Relaxed structures from a DFT study of interstitial Cu in HfZrO4 (Cmmm)

They can include metastable forms and reference structures, such as a clean host or a free molecule. Learned potentials proposed many of the starting structures, and made any amorphous part.

A periodic cell (CuHf12O48Zr12, net moment 1 μB), relaxed in HSE06:
73
Lattice="6.855 -6.8707 0 -6.855 -6.8707 0 0 0 -9.7154" pbc="T T T"
Hf -3.447 -10.273 -9.699
O 1.388 -10.269 -9.689
Hf 0.002 -6.861 -9.709
O 4.777 -6.851 -9.681
Hf -3.428 -3.445 -9.706
O 1.317 -3.425 -9.713
Hf 0.021 -0.033 -9.7
O -1.425 -10.268 -9.597
O 0.017 -12.424 -8.108
Zr 0.029 -10.314 -8.137
O -3.47 -8.962 -8.078
O 3.451 -8.964 -8.1
O 0.015 -8.188 -8.107
Zr -3.417 -6.867 -8.092
Zr 3.393 -6.867 -8.091
O -0.002 -5.547 -8.095
O -3.4 -4.764 -8.091
O 3.383 -4.77 -8.097
Zr -0.017 -3.44 -8.09
O -0.002 -1.333 -8.084
Hf -0.011 -13.72 -6.483
Hf -3.402 -10.322 -6.483
O -1.339 -10.308 -6.469
O 1.353 -10.287 -6.463
Hf 3.413 -10.279 -6.484
O -4.772 -6.856 -6.487
O -2.099 -6.903 -6.476
Hf -0.008 -6.9 -6.485
O 2.088 -6.898 -6.467
O 4.75 -6.854 -6.478
O -1.328 -3.416 -6.474
O 1.336 -3.434 -6.488
O 0.006 -12.414 -4.861
Zr -0.008 -10.294 -4.853
O -3.461 -8.977 -4.862
Zr -3.463 -6.9 -4.881
Zr 3.435 -6.874 -4.866
O -0.018 -5.519 -4.898
O -3.386 -4.793 -4.901
O 3.393 -4.778 -4.863
Zr 0.037 -3.407 -4.881
O 0.002 -1.318 -4.859
O 3.458 -8.988 -4.832
O -0.009 -8.168 -4.828
O 1.39 -10.388 -3.291
O -1.39 -10.328 -3.325
O 4.768 -6.85 -3.251
O -2.125 -6.832 -3.251
Hf -0.086 -6.747 -3.271
Hf -3.345 -3.56 -3.276
O -1.3 -3.481 -3.252
Hf -3.42 -10.305 -3.245
Hf -6.844 -6.862 -3.249
O -4.767 -6.856 -3.237
O 2.077 -6.801 -3.23
O 1.333 -3.442 -3.238
Cu 1.717 -8.611 -2.448
O -0.039 -12.45 -1.604
Zr -0.117 -10.381 -1.565
O -3.453 -8.964 -1.628
O 3.516 -8.967 -1.633
O -0.076 -8.187 -1.635
Zr -3.436 -6.884 -1.61
Zr 3.54 -6.788 -1.588
O -0.017 -5.526 -1.605
O -3.401 -4.78 -1.605
O 3.43 -4.749 -1.606
Zr 0.013 -3.419 -1.612
O -0.007 -1.332 -1.63
O -4.759 -6.869 0
O -2.093 -6.88 0
O 2.107 -6.872 -0.028
O -1.327 -3.423 -0.003

A periodic cell (CuHf12O48Zr12, charge -1), relaxed in HSE06:
73
Lattice="6.855 -6.8707 0 -6.855 -6.8707 0 0 0 -9.7154" pbc="T T T"
O -1.314 -10.338 -9.712
O 1.362 -10.197 -9.707
O -4.779 -6.872 -9.713
O -2.199 -6.87 -9.71
O 1.362 -3.544 -9.707
Hf 3.451 -3.462 -9.709
Hf -3.404 -3.411 -9.709
O -1.313 -3.407 -9.712
Hf -0.18 -6.869 -9.647
O 1.935 -6.875 -9.517
O 4.846 -6.872 -9.401
O 0.048 -12.397 -8.091
Zr 0.02 -10.336 -8.094
O -3.442 -8.984 -8.108
O 3.417 -8.983 -8.079
O -0.138 -8.212 -8.076
Zr -3.535 -6.872 -8.084
Zr 3.288 -6.872 -8.062
O -0.137 -5.53 -8.075
O -3.442 -4.759 -8.108
O 3.416 -4.761 -8.078
Zr 0.02 -3.405 -8.094
O 0.048 -1.345 -8.091
Hf -3.412 -10.305 -6.474
O -1.33 -10.34 -6.481
O 1.344 -10.269 -6.472
O -4.828 -6.871 -6.477
O -2.194 -6.871 -6.481
Hf -0.118 -6.872 -6.481
O 1.973 -6.872 -6.467
O 4.705 -6.871 -6.474
Hf 6.755 -6.871 -6.483
O 1.344 -3.472 -6.472
Hf -3.412 -3.438 -6.474
O -1.33 -3.401 -6.481
O 0.033 -12.4 -4.86
Zr 0.011 -10.334 -4.86
O 3.436 -8.982 -4.869
O -0.172 -8.215 -4.89
Zr -3.535 -6.872 -4.874
Zr 3.313 -6.872 -4.884
O -0.17 -5.526 -4.891
O 3.435 -4.762 -4.869
Zr 0.011 -3.407 -4.86
O 0.032 -1.341 -4.86
O -3.443 -8.985 -4.841
O -3.443 -4.759 -4.842
O 1.876 -6.874 -3.511
O 4.826 -6.872 -3.483
O 1.36 -10.192 -3.251
Hf -0.203 -6.868 -3.322
O 1.361 -3.549 -3.252
O -1.317 -10.335 -3.238
Hf 3.45 -10.279 -3.24
O -4.786 -6.872 -3.245
O -2.216 -6.87 -3.246
Hf 6.835 -6.871 -3.175
Hf 3.45 -3.464 -3.24
O -1.316 -3.41 -3.238
Cu 1.782 -6.91 -1.66
O 0.257 -12.303 -1.623
Zr 0.04 -10.282 -1.619
O -3.445 -9.003 -1.618
O 3.591 -8.924 -1.613
O -0.116 -8.178 -1.622
Zr -3.528 -6.872 -1.62
Zr 4.174 -6.869 -1.586
O -0.109 -5.566 -1.622
O 3.588 -4.819 -1.613
O -3.446 -4.741 -1.618
Zr 0.041 -3.462 -1.62
O 0.253 -1.439 -1.623
Hf 6.835 -6.871 -0.069

A periodic cell (CuHf12O48Zr12, net moment 1 μB), relaxed in HSE06:
73
Lattice="6.855 -6.8707 0 -6.855 -6.8707 0 0 0 -9.7154" pbc="T T T"
O 1.327 -10.367 -9.677
Hf -3.456 -10.267 -9.698
O -1.377 -10.272 -9.657
Hf -6.843 -6.864 -9.699
O -2.104 -6.829 -9.7
Hf -0.022 -6.775 -9.688
O 2.089 -6.768 -9.696
O 4.782 -6.85 -9.656
Hf -3.429 -3.488 -9.685
O -1.343 -3.429 -9.7
O -0.005 -12.399 -8.091
Zr 0 -10.285 -8.099
O 3.399 -8.965 -8.123
O -3.46 -8.948 -8.089
O 0.01 -8.166 -8.123
Zr -3.448 -6.861 -8.086
Zr 3.398 -6.851 -8.095
O -0.03 -5.509 -8.068
O -3.411 -4.753 -8.066
O 3.407 -4.736 -8.091
Zr -0.002 -3.4 -8.086
O 0.012 -1.314 -8.091
Hf -0.029 -13.707 -6.476
Hf -3.421 -10.299 -6.477
O -1.345 -10.279 -6.474
O 1.335 -10.266 -6.479
Hf 3.418 -10.249 -6.476
O -2.105 -6.886 -6.476
Hf -0.014 -6.884 -6.479
O 2.073 -6.865 -6.473
O 4.748 -6.857 -6.477
O -4.775 -6.84 -6.477
O -1.343 -3.374 -6.476
O 1.327 -3.42 -6.478
O -0.004 -12.399 -4.864
Zr 0.005 -10.281 -4.855
O -3.461 -8.948 -4.863
Zr -3.451 -6.863 -4.869
Zr 3.403 -6.85 -4.855
O -0.031 -5.506 -4.89
O -3.411 -4.755 -4.89
O 3.407 -4.738 -4.859
Zr 0.004 -3.397 -4.868
O 0.011 -1.312 -4.86
O 3.401 -8.966 -4.829
O 0.009 -8.163 -4.829
O 1.329 -10.377 -3.276
Hf -3.453 -10.267 -3.253
O -1.376 -10.279 -3.299
Hf -6.842 -6.859 -3.252
O 4.779 -6.854 -3.289
O -2.107 -6.828 -3.254
Hf -0.029 -6.764 -3.271
O 2.082 -6.779 -3.258
Hf -3.419 -3.495 -3.269
O -1.34 -3.436 -3.254
O -4.761 -6.84 -3.23
O 1.315 -3.422 -3.231
Cu 1.708 -8.561 -1.672
O -0.061 -12.44 -1.617
Zr -0.141 -10.38 -1.618
O 3.543 -8.97 -1.62
O -3.434 -8.944 -1.618
O -0.132 -8.153 -1.62
Zr -3.415 -6.864 -1.618
Zr 3.565 -6.745 -1.614
O -0.024 -5.499 -1.618
O -3.422 -4.761 -1.618
O 3.467 -4.697 -1.618
Zr -0.029 -3.396 -1.618
O -0.017 -1.316 -1.62
O -4.76 -6.839 -0.006
O 1.315 -3.42 -0.007

A periodic cell (CuHf12O48Zr12, charge +3), relaxed in HSE06:
73
Lattice="6.855 -6.8707 0 -6.855 -6.8707 0 0 0 -9.7154" pbc="T T T"
O -2.107 -6.866 -9.71
Hf -0.09 -6.776 -9.687
O 4.77 -6.843 -9.682
Hf -3.422 -3.567 -9.655
O -1.364 -3.449 -9.708
Hf 3.356 -3.378 -9.682
Hf 0.037 -0.045 -9.679
O -1.391 -10.305 -9.63
O 0.027 -12.386 -8.116
Zr 0.051 -10.273 -8.095
O -3.44 -8.994 -8.06
O 3.398 -9.009 -8.115
O -0.002 -8.173 -8.124
Zr -3.457 -6.913 -8.074
Zr 3.461 -6.929 -8.068
O 0.055 -5.523 -8.111
O -3.465 -4.792 -8.063
O 3.333 -4.813 -8.148
Zr -0.025 -3.394 -8.08
O -0.014 -1.306 -8.061
Hf 0.006 -13.65 -6.471
O -1.324 -10.315 -6.452
O 1.32 -10.263 -6.454
Hf 3.414 -10.293 -6.459
O -4.77 -6.871 -6.472
O -2.095 -6.858 -6.484
Hf -0.007 -6.875 -6.499
O 2.088 -6.905 -6.504
O 4.732 -6.853 -6.505
Hf 3.402 -3.518 -6.487
O -1.353 -3.439 -6.473
O 1.323 -3.427 -6.485
Zr -0.053 -10.239 -4.888
O -3.434 -8.991 -4.896
Zr -3.423 -6.903 -4.877
Zr 3.357 -6.896 -4.863
O 0.017 -5.505 -4.894
Zr 0.01 -3.385 -4.885
O -0.007 -1.304 -4.897
O 0.075 -12.356 -4.809
O 3.409 -8.995 -4.833
O 0.01 -8.159 -4.842
O -3.503 -4.775 -4.847
O 3.38 -4.782 -4.842
O -1.363 -10.325 -3.276
Hf -6.804 -6.919 -3.276
O 4.798 -6.864 -3.327
Hf -0.025 -6.73 -3.303
Hf -3.358 -3.521 -3.271
Hf 3.37 -3.381 -3.279
O -4.747 -6.906 -3.236
O 2.112 -6.874 -3.18
O -2.084 -6.849 -3.249
O -1.34 -3.432 -3.248
O 1.312 -3.411 -3.232
O 1.376 -9.985 -2.906
Zr 3.69 -6.678 -1.675
O -0.079 -12.463 -1.631
Zr -0.284 -10.49 -1.567
O -3.403 -8.969 -1.624
O 3.458 -8.948 -1.614
Cu 1.704 -8.585 -1.621
O -0.051 -8.221 -1.628
Zr -3.428 -6.886 -1.63
O -0.023 -5.523 -1.619
O -3.425 -4.775 -1.623
O 3.488 -4.705 -1.612
Zr -0.02 -3.412 -1.612
O -0.044 -1.329 -1.618
O 2.03 -7.184 -0.337
O 1.295 -10.293 -0.063
O -4.76 -6.887 -0.01
O 1.299 -3.392 -0.006

A periodic cell (CuHf12O48Zr12, charge +3, net moment 2 μB), relaxed in DD-RSH-CAM:
73
Lattice="6.855 -6.8707 0 -6.855 -6.8707 0 0 0 -9.7154" pbc="T T T"
Hf -3.473 -10.255 -9.68
Hf -6.802 -6.897 -9.68
O -2.103 -6.84 -9.7
Hf -0.071 -6.763 -9.687
Hf -3.349 -3.518 -9.687
O -1.317 -3.441 -9.701
O -1.355 -10.312 -9.639
O 4.79 -6.841 -9.638
O 0.078 -12.351 -8.133
Zr 0.037 -10.229 -8.084
O -3.425 -8.994 -8.062
O 3.434 -9.002 -8.107
O 0 -8.15 -8.107
Zr -3.447 -6.898 -8.076
Zr 3.398 -6.923 -8.083
O 0.064 -5.509 -8.102
O -3.485 -4.772 -8.102
O 3.357 -4.801 -8.133
Zr 0.027 -3.382 -8.076
O 0.004 -1.286 -8.062
Hf -0.002 -13.64 -6.479
O -1.282 -10.299 -6.479
O 1.345 -10.243 -6.479
O -4.766 -6.86 -6.479
O 2.09 -6.909 -6.479
O 4.716 -6.853 -6.479
O -2.104 -6.839 -6.479
Hf -0.012 -6.844 -6.479
Hf 3.437 -3.512 -6.479
Hf -3.408 -3.437 -6.479
O -1.316 -3.442 -6.479
O 1.346 -3.421 -6.479
Zr 0.036 -10.229 -4.874
O -3.424 -8.995 -4.896
O 3.434 -9.002 -4.85
O 0.001 -8.15 -4.85
Zr -3.447 -6.899 -4.881
Zr 3.398 -6.923 -4.874
O 0.064 -5.509 -4.856
O -3.484 -4.772 -4.856
Zr 0.027 -3.383 -4.881
O 0.004 -1.287 -4.896
O 0.078 -12.351 -4.824
O 3.356 -4.801 -4.824
Hf -3.473 -10.255 -3.277
O -1.355 -10.311 -3.319
Hf -6.802 -6.897 -3.278
O -2.103 -6.84 -3.257
Hf -0.071 -6.763 -3.271
O 4.79 -6.84 -3.319
Hf -3.349 -3.518 -3.271
O -1.317 -3.441 -3.257
O -4.746 -6.895 -3.227
O 1.325 -3.386 -3.227
O 1.349 -10.03 -3.006
O 2.085 -7.123 -3.005
O -0.08 -12.436 -1.621
Zr -0.299 -10.453 -1.621
O -3.375 -8.974 -1.621
O 3.53 -8.966 -1.621
Cu 1.718 -8.577 -1.621
O -0.095 -8.186 -1.621
Zr -3.418 -6.884 -1.621
Zr 3.735 -6.699 -1.621
O -0.01 -5.509 -1.621
O -3.409 -4.772 -1.621
O 3.515 -4.716 -1.621
Zr -0.002 -3.397 -1.621
O -0.044 -1.307 -1.621
O 1.349 -10.029 -0.237
O 2.086 -7.122 -0.236
O -4.746 -6.895 -0.015
O 1.325 -3.386 -0.015

A periodic cell (CuHf12O48Zr12, charge +2, net moment 1 μB), relaxed in DD-RSH-CAM:
73
Lattice="6.855 -6.8707 0 -6.855 -6.8707 0 0 0 -9.7154" pbc="T T T"
O -1.378 -10.318 -9.654
O -2.112 -6.846 -9.699
Hf -0.061 -6.78 -9.686
O 4.783 -6.846 -9.658
Hf -3.39 -3.524 -9.683
O -1.336 -3.455 -9.697
Hf 3.368 -3.388 -9.687
Hf 0.038 -0.038 -9.687
O 0.042 -12.388 -8.12
Zr 0.029 -10.272 -8.101
O -3.446 -8.986 -8.072
O 3.404 -8.998 -8.119
O 0.002 -8.173 -8.119
Zr -3.457 -6.891 -8.079
Zr 3.383 -6.9 -8.102
O 0.026 -5.528 -8.089
O -3.466 -4.772 -8.085
O 3.36 -4.783 -8.124
Zr 0.007 -3.407 -8.079
O 0 -1.312 -8.073
Hf -0.03 -13.676 -6.478
O -1.306 -10.31 -6.472
O 1.328 -10.27 -6.477
Hf 3.429 -10.287 -6.478
O -4.777 -6.865 -6.479
O -2.112 -6.866 -6.479
Hf -0.021 -6.881 -6.481
O 2.079 -6.899 -6.481
O 4.714 -6.859 -6.486
Hf 3.437 -3.492 -6.479
O -1.336 -3.432 -6.479
O 1.33 -3.433 -6.479
Zr 0.024 -10.269 -4.855
O -3.447 -8.986 -4.885
Zr -3.454 -6.89 -4.878
Zr 3.378 -6.896 -4.857
O 0.019 -5.527 -4.873
O -3.472 -4.769 -4.869
Zr 0.009 -3.407 -4.879
O -0.001 -1.312 -4.885
O 0.047 -12.385 -4.833
O 3.406 -8.997 -4.839
O 0.004 -8.17 -4.839
O 3.366 -4.781 -4.837
O -1.375 -10.322 -3.299
O 4.785 -6.85 -3.303
O -2.111 -6.843 -3.26
Hf -0.056 -6.774 -3.274
Hf -3.387 -3.518 -3.271
O -1.335 -3.452 -3.26
Hf 3.368 -3.389 -3.271
Hf 0.039 -0.039 -3.271
O -4.754 -6.887 -3.228
O 1.306 -3.413 -3.228
O 1.315 -10.174 -3.088
O 2.099 -6.956 -3.118
O -0.102 -12.455 -1.622
Zr -0.275 -10.464 -1.615
O -3.407 -8.972 -1.622
O 3.512 -8.967 -1.621
Cu 1.703 -8.583 -1.619
O -0.105 -8.2 -1.621
Zr -3.41 -6.884 -1.623
Zr 3.683 -6.703 -1.626
O -0.028 -5.522 -1.621
O -3.42 -4.775 -1.621
O 3.508 -4.713 -1.62
Zr -0.038 -3.413 -1.62
O -0.042 -1.326 -1.62
O 2.092 -6.993 -0.153
O 1.309 -10.211 -0.124
O -4.754 -6.884 -0.015
O 1.306 -3.41 -0.015

A periodic cell (CuHf12O48Zr12, charge +1), relaxed in DD-RSH-CAM:
73
Lattice="6.855 -6.8707 0 -6.855 -6.8707 0 0 0 -9.7154" pbc="T T T"
Hf -3.454 -10.278 -9.692
O -1.352 -10.321 -9.682
O -2.099 -6.871 -9.711
O 4.775 -6.856 -9.683
O -1.332 -3.431 -9.713
Hf 0.022 -0.027 -9.693
O 0.017 -12.412 -8.101
Zr 0.028 -10.305 -8.095
O -3.433 -8.971 -8.089
O 3.408 -8.976 -8.107
O 0.015 -8.198 -8.108
Zr -3.418 -6.862 -8.09
Zr 3.395 -6.869 -8.097
O 0.002 -5.551 -8.099
O -3.432 -4.751 -8.099
O 3.405 -4.763 -8.1
Zr -0.013 -3.441 -8.091
O 0 -1.332 -8.089
Hf -0.012 -13.724 -6.486
O -1.32 -10.305 -6.478
O 1.33 -10.288 -6.468
Hf 3.43 -10.282 -6.481
O -4.769 -6.87 -6.486
O -2.101 -6.889 -6.479
Hf -0.007 -6.894 -6.482
O 2.095 -6.886 -6.469
O 4.742 -6.87 -6.478
O -1.329 -3.414 -6.478
O 1.335 -3.433 -6.485
Hf 3.435 -3.449 -6.487
O -0.001 -12.411 -4.859
Zr -0.01 -10.302 -4.863
O -3.435 -8.984 -4.861
Zr -3.459 -6.895 -4.885
Zr 3.434 -6.871 -4.862
O -0.017 -5.52 -4.893
O -3.413 -4.783 -4.894
O 3.423 -4.763 -4.86
Zr 0.028 -3.408 -4.881
O 0.002 -1.319 -4.861
O 3.429 -8.995 -4.824
O -0.005 -8.178 -4.824
O -1.344 -10.316 -3.252
O 4.767 -6.857 -3.251
O -2.131 -6.826 -3.253
Hf -0.09 -6.744 -3.269
Hf -3.344 -3.56 -3.27
O -1.304 -3.478 -3.253
Hf 3.409 -3.429 -3.25
O 1.339 -10.384 -3.226
Hf -6.84 -6.874 -3.25
O -4.759 -6.87 -3.237
O 2.083 -6.792 -3.225
O 1.329 -3.433 -3.237
Cu 1.71 -8.59 -2.428
O -0.049 -12.438 -1.609
Zr -0.13 -10.397 -1.589
O -3.425 -8.978 -1.622
O 3.504 -8.969 -1.636
O -0.08 -8.204 -1.634
Zr -3.431 -6.888 -1.609
Zr 3.552 -6.779 -1.588
O -0.019 -5.524 -1.607
O -3.412 -4.778 -1.607
O 3.471 -4.736 -1.609
Zr 0 -3.415 -1.612
O -0.007 -1.327 -1.623
O 1.309 -10.308 -0.036
O -4.753 -6.876 -0.001
Hf -0.001 -6.86 -0.001
O 2.113 -6.865 -0.037
Hf -3.431 -3.444 -0.001
O 1.32 -3.429 -0.002

A periodic cell (CuHf12O48Zr12, net moment 1 μB), relaxed in DD-RSH-CAM:
73
Lattice="6.855 -6.8707 0 -6.855 -6.8707 0 0 0 -9.7154" pbc="T T T"
Hf -3.456 -10.251 -9.695
O 1.36 -10.3 -9.652
Hf -6.829 -6.875 -9.698
O -2.109 -6.824 -9.701
Hf -0.029 -6.796 -9.694
O 4.774 -6.81 -9.683
Hf -3.42 -3.467 -9.69
O -1.33 -3.445 -9.701
O -1.425 -10.284 -9.587
O 0.011 -12.41 -8.1
Zr 0.011 -10.285 -8.117
O 3.44 -8.951 -8.111
O -3.476 -8.945 -8.08
O 0.003 -8.158 -8.115
Zr -3.444 -6.855 -8.084
Zr 3.391 -6.849 -8.095
O -0.006 -5.522 -8.079
O -3.407 -4.746 -8.074
O 3.366 -4.746 -8.096
Zr -0.001 -3.409 -8.085
O -0.005 -1.309 -8.088
Hf -0.028 -13.7 -6.476
Hf -3.412 -10.305 -6.476
O -1.345 -10.292 -6.475
O 1.341 -10.26 -6.476
Hf 3.411 -10.254 -6.478
O -2.11 -6.876 -6.476
Hf -0.015 -6.881 -6.478
O 2.083 -6.875 -6.476
O -4.77 -6.831 -6.478
O 4.733 -6.835 -6.476
O -1.333 -3.398 -6.476
O 1.319 -3.418 -6.477
O 0.012 -12.409 -4.853
O -3.475 -8.946 -4.871
Zr -3.449 -6.858 -4.871
Zr 3.394 -6.85 -4.856
O -0.007 -5.521 -4.877
O -3.406 -4.748 -4.883
O 3.365 -4.747 -4.857
Zr 0.004 -3.406 -4.869
O -0.005 -1.309 -4.864
Zr 0.012 -10.282 -4.835
O 3.441 -8.953 -4.84
O 0.002 -8.155 -4.836
O -1.423 -10.29 -3.364
Hf -3.454 -10.254 -3.256
O 1.363 -10.305 -3.299
Hf -6.83 -6.872 -3.254
O -2.112 -6.819 -3.253
Hf -0.036 -6.786 -3.261
O 4.773 -6.809 -3.268
Hf -3.411 -3.477 -3.266
O -1.327 -3.451 -3.254
O -4.756 -6.846 -3.232
O 2.103 -6.846 -3.197
O 1.303 -3.406 -3.232
Cu 1.709 -8.616 -1.673
O -0.04 -12.443 -1.618
Zr -0.188 -10.396 -1.615
O -3.445 -8.936 -1.619
O 3.58 -8.949 -1.621
O -0.154 -8.164 -1.621
Zr -3.418 -6.853 -1.618
Zr 3.583 -6.722 -1.616
O -0.012 -5.515 -1.617
O -3.428 -4.748 -1.617
O 3.423 -4.712 -1.617
Zr -0.024 -3.405 -1.618
O -0.023 -1.318 -1.619
O -4.755 -6.848 -0.005
O 2.106 -6.848 -0.041
O 1.301 -3.405 -0.005

A periodic cell (CuHf12O48Zr12, charge -1), relaxed in DD-RSH-CAM:
73
Lattice="6.855 -6.8707 0 -6.855 -6.8707 0 0 0 -9.7154" pbc="T T T"
O -1.31 -10.339 -9.714
Hf 3.451 -10.281 -9.711
O 1.358 -10.206 -9.704
O -4.776 -6.872 -9.707
O -2.203 -6.87 -9.714
O 1.358 -3.535 -9.703
Hf 3.45 -3.463 -9.711
Hf -0.179 -6.868 -9.642
O 1.924 -6.875 -9.488
O 4.839 -6.872 -9.412
O 0.043 -12.399 -8.088
Zr 0.013 -10.335 -8.094
O -3.442 -8.986 -8.108
O 3.421 -8.987 -8.08
O -0.148 -8.21 -8.073
Zr -3.525 -6.872 -8.085
Zr 3.292 -6.872 -8.061
O -0.146 -5.531 -8.071
O -3.442 -4.757 -8.108
O 3.42 -4.756 -8.08
Zr 0.013 -3.406 -8.094
O 0.043 -1.342 -8.088
Hf -3.415 -10.308 -6.475
O -1.329 -10.339 -6.48
O 1.336 -10.275 -6.473
O -4.817 -6.871 -6.478
O -2.196 -6.871 -6.48
Hf -0.114 -6.872 -6.48
O 1.981 -6.872 -6.47
O 4.707 -6.871 -6.474
Hf 6.758 -6.87 -6.48
O 1.336 -3.466 -6.473
Hf -3.415 -3.435 -6.475
O -1.329 -3.403 -6.48
O 0.032 -12.402 -4.862
Zr 0.008 -10.333 -4.859
O 3.434 -8.986 -4.869
O -0.171 -8.213 -4.891
Zr -3.528 -6.872 -4.871
Zr 3.31 -6.872 -4.888
O -0.17 -5.528 -4.892
O 3.432 -4.758 -4.869
Zr 0.008 -3.408 -4.86
O 0.032 -1.339 -4.862
O -3.442 -8.987 -4.843
O -3.443 -4.756 -4.843
O 1.879 -6.874 -3.526
O 4.823 -6.872 -3.491
O 1.357 -10.201 -3.252
Hf -0.197 -6.867 -3.324
O 1.356 -3.539 -3.253
O -1.312 -10.337 -3.236
Hf 3.451 -10.28 -3.239
O -4.78 -6.872 -3.248
O -2.218 -6.87 -3.241
Hf 6.835 -6.871 -3.179
Hf 3.45 -3.463 -3.239
O -1.312 -3.408 -3.236
Cu 1.782 -6.922 -1.653
O 0.256 -12.312 -1.622
Zr 0.044 -10.287 -1.619
O -3.45 -9.004 -1.618
O 3.582 -8.92 -1.615
O -0.092 -8.173 -1.622
Zr -3.535 -6.872 -1.619
Zr 4.181 -6.867 -1.595
O -0.082 -5.571 -1.622
O 3.578 -4.823 -1.615
O -3.45 -4.739 -1.618
Zr 0.046 -3.458 -1.619
O 0.252 -1.43 -1.621
Hf 6.834 -6.871 -0.062
O -1.31 -3.406 0.001

A periodic cell (CuHf12O48Zr12, net moment 1 μB), relaxed in DD-RSH-CAM:
73
Lattice="6.855 -6.8707 0 -6.855 -6.8707 0 0 0 -9.7154" pbc="T T T"
Hf -3.438 -10.274 -9.698
O 1.378 -10.272 -9.666
Hf 3.422 -10.309 -9.707
O -2.099 -6.879 -9.714
Hf 0 -6.864 -9.711
O 4.773 -6.851 -9.686
O 1.317 -3.424 -9.714
Hf 0.022 -0.033 -9.701
O -1.415 -10.278 -9.58
O 0.016 -12.426 -8.107
Zr 0.027 -10.312 -8.128
O -3.466 -8.963 -8.079
O 3.448 -8.964 -8.097
O 0.014 -8.185 -8.105
Zr -3.418 -6.864 -8.091
Zr 3.395 -6.867 -8.091
O -0.001 -5.55 -8.095
O -3.403 -4.76 -8.092
O 3.385 -4.767 -8.094
Zr -0.014 -3.442 -8.092
O -0.002 -1.331 -8.086
Hf -0.012 -13.724 -6.483
Hf -3.403 -10.319 -6.482
O -1.334 -10.306 -6.468
O 1.348 -10.287 -6.467
Hf 3.414 -10.279 -6.484
O -4.767 -6.857 -6.486
O -2.102 -6.902 -6.477
Hf -0.006 -6.898 -6.484
O 2.092 -6.895 -6.47
O 4.745 -6.856 -6.476
O -1.322 -3.415 -6.476
O 1.331 -3.434 -6.486
O 0.004 -12.42 -4.863
Zr -0.005 -10.297 -4.852
O -3.461 -8.976 -4.862
Zr -3.462 -6.9 -4.882
Zr 3.43 -6.872 -4.864
O -0.019 -5.52 -4.895
O -3.385 -4.791 -4.901
O 3.393 -4.776 -4.866
Zr 0.035 -3.406 -4.88
O 0.002 -1.318 -4.859
O 3.45 -8.991 -4.827
O -0.001 -8.164 -4.823
O 1.391 -10.389 -3.312
O -1.393 -10.325 -3.348
O -2.129 -6.827 -3.251
O 4.764 -6.847 -3.251
Hf -0.089 -6.741 -3.268
Hf -3.344 -3.566 -3.275
O -1.298 -3.483 -3.251
Hf -3.419 -10.305 -3.248
Hf -6.842 -6.863 -3.249
O -4.762 -6.858 -3.238
O 2.083 -6.802 -3.226
O 1.327 -3.44 -3.238
Cu 1.71 -8.617 -2.445
O -0.039 -12.456 -1.605
Zr -0.12 -10.383 -1.579
O -3.447 -8.967 -1.627
O 3.514 -8.972 -1.637
O -0.082 -8.175 -1.638
Zr -3.436 -6.886 -1.609
Zr 3.545 -6.784 -1.59
O -0.019 -5.525 -1.604
O -3.404 -4.779 -1.604
O 3.437 -4.749 -1.606
Zr 0.012 -3.417 -1.61
O -0.006 -1.331 -1.629
O -4.755 -6.872 0
O 2.113 -6.878 -0.032
O -1.324 -3.425 -0.001

A periodic cell (CuHf12O48Zr12, charge +1), relaxed in HSE06:
73
Lattice="6.855 -6.8707 0 -6.855 -6.8707 0 0 0 -9.7154" pbc="T T T"
O -1.348 -10.313 -9.699
Hf -6.844 -6.875 -9.701
O 4.77 -6.861 -9.698
O -2.122 -6.823 -9.702
Hf -0.085 -6.746 -9.679
Hf -3.345 -3.557 -9.68
O -1.307 -3.48 -9.701
Hf 3.411 -3.428 -9.702
O 0.002 -12.402 -8.096
Zr -0.014 -10.297 -8.088
O -3.434 -8.98 -8.094
O 3.431 -8.996 -8.124
O -0.009 -8.18 -8.123
Zr -3.464 -6.897 -8.08
Zr 3.437 -6.878 -8.087
O -0.019 -5.517 -8.054
O -3.413 -4.786 -8.053
O 3.421 -4.772 -8.097
Zr 0.032 -3.406 -8.074
O 0.003 -1.323 -8.094
Hf -0.01 -13.725 -6.475
O -1.327 -10.305 -6.473
O 1.337 -10.289 -6.489
Hf 3.433 -10.277 -6.468
O -4.768 -6.87 -6.466
O -2.103 -6.89 -6.477
Hf -0.009 -6.895 -6.47
O 2.084 -6.886 -6.489
O 4.751 -6.869 -6.474
Hf 3.433 -3.451 -6.477
O -1.331 -3.414 -6.476
O 1.338 -3.434 -6.464
O 0.017 -12.413 -4.855
Zr 0.033 -10.307 -4.863
O -3.431 -8.972 -4.868
Zr -3.417 -6.863 -4.855
Zr 3.391 -6.868 -4.867
O -0.001 -5.546 -4.86
O -3.433 -4.758 -4.86
O 3.407 -4.76 -4.854
Zr -0.016 -3.44 -4.857
O 0.001 -1.332 -4.868
O 3.408 -8.971 -4.845
O 0.014 -8.202 -4.845
Hf -3.455 -10.274 -3.256
O -1.356 -10.318 -3.278
O 4.777 -6.856 -3.278
Hf 0.022 -0.031 -3.259
O 1.313 -10.311 -3.205
O -4.759 -6.875 -3.234
O -2.089 -6.874 -3.237
Hf 0.004 -6.854 -3.245
O 2.111 -6.863 -3.207
Hf -3.435 -3.449 -3.245
O -1.343 -3.43 -3.239
O 1.327 -3.428 -3.236
O -0.049 -12.438 -1.629
Zr -0.13 -10.395 -1.649
O -3.422 -8.971 -1.613
O 3.501 -8.971 -1.608
O -0.079 -8.202 -1.608
Zr -3.432 -6.885 -1.626
Zr 3.552 -6.78 -1.647
O -0.016 -5.528 -1.631
O -3.415 -4.775 -1.632
O 3.471 -4.737 -1.628
Zr 0 -3.419 -1.63
O -0.01 -1.331 -1.613
Cu 1.71 -8.588 -0.812
O 1.344 -10.382 -0.009
O -4.77 -6.865 -0.005
O 2.08 -6.793 -0.009
O 1.335 -3.438 -0.005
